Relaxed structures: PbSnO2

In a sheet of PbSnO2, every Pb atom was replaced by Ge, Sr or Ba. Each began in the structure of PbSnO2, and the atoms and the in-plane lattice relaxed within its symmetry.

A sheet of PbSnO2, relaxed in PBEsol:
12
Lattice="10.9933 0 0 0 4.0853 0 0 0 15.4017" pbc="T T F"
Pb 3.575 2.043 6.508
Pb 7.419 2.043 6.508
Sn 0 2.043 6.632
O 0 0 7.606
O 3.535 0 7.639
O 7.459 0 7.639
O 5.497 2.043 7.76
O 1.721 2.043 7.915
O 9.273 2.043 7.915
Sn 1.778 0 8.901
Pb 5.497 0 8.915
Sn 9.216 0 8.901

A sheet of GeSnO2, unstable to distortion according to a learned potential, relaxed in PBEsol:
12
Lattice="9.7559 0 0 0 4.0983 0 0 0 15.209" pbc="T T F"
Sn 0 2.049 6.459
Ge 3.325 2.049 6.598
Ge 6.431 2.049 6.598
O 3.37 0 7.358
O 6.386 0 7.358
O 0 0 7.472
O 1.766 2.049 7.814
O 4.878 2.049 7.845
O 7.99 2.049 7.814
Ge 4.878 0 8.584
Sn 1.724 0 8.808
Sn 8.031 0 8.808

A sheet of SrSnO2, relaxed in PBEsol:
12
Lattice="11.3136 0 0 0 4.3862 0 0 0 15.4477" pbc="T T F"
Sr 3.43 2.193 6.653
Sr 7.884 2.193 6.653
Sn 0 2.193 6.922
O 5.657 2.193 7.399
O 3.392 0 7.512
O 7.921 0 7.512
O 0 0 7.686
O 1.61 2.193 8.199
O 9.704 2.193 8.199
Sr 5.657 0 8.377
Sn 1.809 0 8.932
Sn 9.505 0 8.932

A sheet of BaSnO2, relaxed in PBEsol (doubtful):
12
Lattice="11.5251 0 0 0 4.3872 0 0 0 15.5378" pbc="T T F"
Ba 3.495 2.194 6.507
Ba 8.03 2.194 6.507
Sn 0 2.194 6.949
O 5.763 2.194 7.489
O 3.445 0 7.63
O 8.08 0 7.63
O 0 0 7.708
O 1.621 2.194 8.214
O 9.904 2.194 8.214
Ba 5.763 0 8.726
Sn 1.802 0 8.977
Sn 9.723 0 8.977

A sheet of BaSnO2, held on the lattice of PbSnO2, relaxed in PBEsol:
12
Lattice="10.9935 0 0 0 4.0851 0 0 0 15.4017" pbc="T T F"
Ba 3.328 2.043 6.254
Ba 7.665 2.043 6.254
Sn 0 2.043 6.971
O 5.497 2.043 7.279
O 3.3 0 7.509
O 7.693 0 7.509
O 0 0 7.85
O 1.63 2.043 8.217
O 9.364 2.043 8.217
Ba 5.497 0 8.698
Sn 1.846 0 9.041
Sn 9.147 0 9.041
